Relaxed structures from a DFT study of La on Ga's site in GaN (P63mc)

They can include metastable forms and reference structures, such as a clean host or a free molecule. Learned potentials proposed many of the starting structures, and made any amorphous part.

A periodic cell (Ga35LaN36), relaxed in DD-RSH-CAM:
72
Lattice="9.5516 0 0 4.7758 8.2719 0 0 0 10.3689" pbc="T T T"
La 9.541 1.824 0.011
N 6.386 1.831 1.95
N 4.784 4.595 1.94
N 9.557 7.35 1.937
N 12.743 7.364 1.95
N 3.178 1.832 1.951
N 7.978 4.586 1.951
N 11.141 4.585 1.951
N 6.373 7.365 1.951
N 9.557 1.836 2.316
Ga 4.782 0.914 2.578
Ga 3.191 3.675 2.577
Ga 6.376 3.675 2.577
Ga 4.783 6.434 2.577
Ga 7.969 6.434 2.579
Ga 11.146 6.433 2.578
Ga 1.626 0.904 2.695
Ga 7.938 0.902 2.697
Ga 9.559 3.706 2.695
N 4.786 0.917 4.524
N 3.2 3.682 4.526
N 6.376 3.682 4.526
N 4.788 6.433 4.527
N 7.974 6.438 4.527
N 11.151 6.438 4.525
N 1.629 0.907 4.628
N 7.944 0.907 4.629
N 9.563 3.708 4.628
Ga 9.561 1.84 5.193
Ga 3.219 1.852 5.182
Ga 6.352 1.852 5.181
Ga 4.787 4.598 5.175
Ga 7.95 4.613 5.184
Ga 11.176 4.613 5.183
Ga 6.382 7.33 5.184
Ga 12.743 7.327 5.182
Ga 9.562 7.355 5.175
N 3.217 1.856 7.112
N 6.342 1.855 7.111
N 4.783 4.595 7.133
N 7.938 4.607 7.115
N 11.179 4.606 7.113
N 6.372 7.319 7.115
N 12.741 7.314 7.111
N 9.557 7.35 7.131
N 9.554 1.833 7.195
Ga 1.653 0.888 7.703
Ga 7.904 0.882 7.697
Ga 9.559 3.736 7.705
Ga 4.779 0.918 7.775
Ga 3.195 3.677 7.771
Ga 6.372 3.676 7.77
Ga 4.782 6.43 7.77
Ga 7.965 6.431 7.775
Ga 11.149 6.429 7.775
N 1.847 0.788 9.602
N 7.71 0.772 9.596
N 9.568 3.954 9.603
N 4.78 0.913 9.721
N 3.194 3.678 9.732
N 6.389 3.672 9.732
N 4.787 6.45 9.732
N 7.974 6.437 9.72
N 11.145 6.433 9.721
Ga 9.56 7.353 10.347
Ga 3.24 1.826 10.355
Ga 6.321 1.821 10.355
Ga 4.79 4.6 10.359
Ga 7.964 4.649 10.355
Ga 11.164 4.643 10.355
Ga 6.421 7.323 10.355
Ga 12.699 7.314 10.355

A periodic cell (Ga35LaN36, charge +1, net moment 1 μB), relaxed in DD-RSH-CAM:
72
Lattice="9.5516 0 0 4.7758 8.2719 0 0 0 10.3689" pbc="T T T"
Ga 3.219 1.847 0.006
Ga 6.236 1.868 0.034
Ga 11.178 4.618 0.005
Ga 7.978 4.658 0.007
Ga 12.711 7.214 0.037
Ga 6.431 7.334 0.007
N 4.799 4.598 1.94
N 9.567 7.353 1.942
N 3.198 1.84 1.96
N 6.395 1.836 1.961
N 7.987 4.593 1.959
N 11.16 4.594 1.96
N 6.386 7.364 1.96
N 12.757 7.362 1.964
N 9.57 1.84 2.204
Ga 4.784 0.91 2.592
Ga 3.208 3.681 2.588
Ga 6.389 3.688 2.59
Ga 4.806 6.431 2.593
Ga 7.98 6.438 2.595
Ga 11.148 6.433 2.592
Ga 1.63 0.914 2.668
Ga 7.96 0.909 2.691
Ga 9.575 3.701 2.671
N 4.787 0.915 4.532
N 3.21 3.685 4.535
N 6.385 3.688 4.534
N 4.801 6.431 4.536
N 7.98 6.44 4.539
N 11.152 6.436 4.532
N 1.624 0.915 4.612
N 7.959 0.911 4.625
N 9.571 3.697 4.613
Ga 9.573 1.844 5.194
Ga 3.215 1.854 5.179
Ga 6.349 1.858 5.161
Ga 4.795 4.599 5.183
Ga 7.963 4.612 5.184
Ga 11.18 4.607 5.18
Ga 6.389 7.34 5.186
Ga 12.751 7.316 5.161
Ga 9.566 7.354 5.181
N 3.207 1.854 7.118
N 6.333 1.855 7.101
N 4.792 4.595 7.143
N 7.95 4.604 7.125
N 11.178 4.597 7.118
N 6.376 7.332 7.127
N 9.561 7.35 7.138
N 12.743 7.302 7.1
N 9.54 1.825 7.224
Ga 7.89 0.87 7.585
Ga 1.657 0.891 7.723
Ga 9.566 3.741 7.717
Ga 4.77 0.917 7.762
Ga 3.202 3.679 7.772
Ga 6.38 3.677 7.764
Ga 4.79 6.43 7.764
Ga 7.968 6.433 7.772
Ga 11.147 6.421 7.763
N 7.545 0.664 9.557
N 1.798 0.833 9.649
N 9.587 3.912 9.64
N 4.763 0.911 9.716
N 3.217 3.689 9.734
N 6.413 3.667 9.733
N 7.977 6.441 9.722
N 11.137 6.426 9.716
N 4.8 6.46 9.733
La 9.402 1.762 10.276
Ga 4.808 4.605 10.364
Ga 9.558 7.352 10.36

A periodic cell (Ga35LaN36, charge +2), relaxed in DD-RSH-CAM:
72
Lattice="9.5516 0 0 4.7758 8.2719 0 0 0 10.3689" pbc="T T T"
Ga 3.255 1.901 0.046
Ga 6.22 1.874 0.039
Ga 4.814 4.628 0.001
Ga 7.97 4.629 0.031
Ga 11.202 4.608 0.033
Ga 12.672 7.212 0.033
Ga 6.424 7.317 0.037
Ga 9.55 7.343 0.003
N 4.805 4.614 1.94
N 9.566 7.359 1.942
N 6.395 1.846 1.96
N 3.213 1.857 1.976
N 7.992 4.597 1.966
N 11.171 4.604 1.969
N 6.391 7.375 1.967
N 12.755 7.372 1.955
N 9.605 1.859 2.092
Ga 4.793 0.913 2.604
Ga 3.22 3.699 2.607
Ga 6.389 3.697 2.598
Ga 4.803 6.443 2.598
Ga 7.984 6.441 2.608
Ga 11.148 6.444 2.602
Ga 1.643 0.927 2.664
Ga 7.964 0.92 2.66
Ga 9.585 3.705 2.656
N 4.791 0.921 4.538
N 3.215 3.694 4.545
N 6.388 3.695 4.538
N 4.802 6.442 4.538
N 7.982 6.441 4.548
N 11.156 6.44 4.536
N 1.621 0.925 4.606
N 7.972 0.925 4.594
N 9.574 3.688 4.601
Ga 9.574 1.845 5.2
Ga 3.218 1.862 5.173
Ga 6.356 1.867 5.154
Ga 4.8 4.609 5.183
Ga 7.972 4.609 5.181
Ga 11.178 4.607 5.175
Ga 6.391 7.347 5.181
Ga 12.753 7.327 5.156
Ga 9.569 7.359 5.178
N 3.203 1.864 7.118
N 6.32 1.863 7.096
N 4.794 4.606 7.144
N 7.962 4.596 7.135
N 11.171 4.586 7.12
N 6.38 7.339 7.136
N 12.731 7.298 7.1
N 9.556 7.35 7.134
N 9.523 1.806 7.251
Ga 7.844 0.853 7.607
Ga 1.662 0.898 7.695
Ga 4.761 0.915 7.743
Ga 9.571 3.725 7.714
Ga 11.133 6.411 7.747
Ga 3.208 3.69 7.767
Ga 6.377 3.684 7.76
Ga 4.787 6.439 7.758
Ga 7.97 6.428 7.755
N 7.495 0.671 9.573
N 1.839 0.875 9.681
N 4.743 0.893 9.701
N 3.229 3.706 9.731
N 6.408 3.671 9.731
N 9.621 3.835 9.685
N 7.972 6.426 9.716
N 11.105 6.403 9.704
N 4.788 6.494 9.73
La 9.355 1.655 10.184
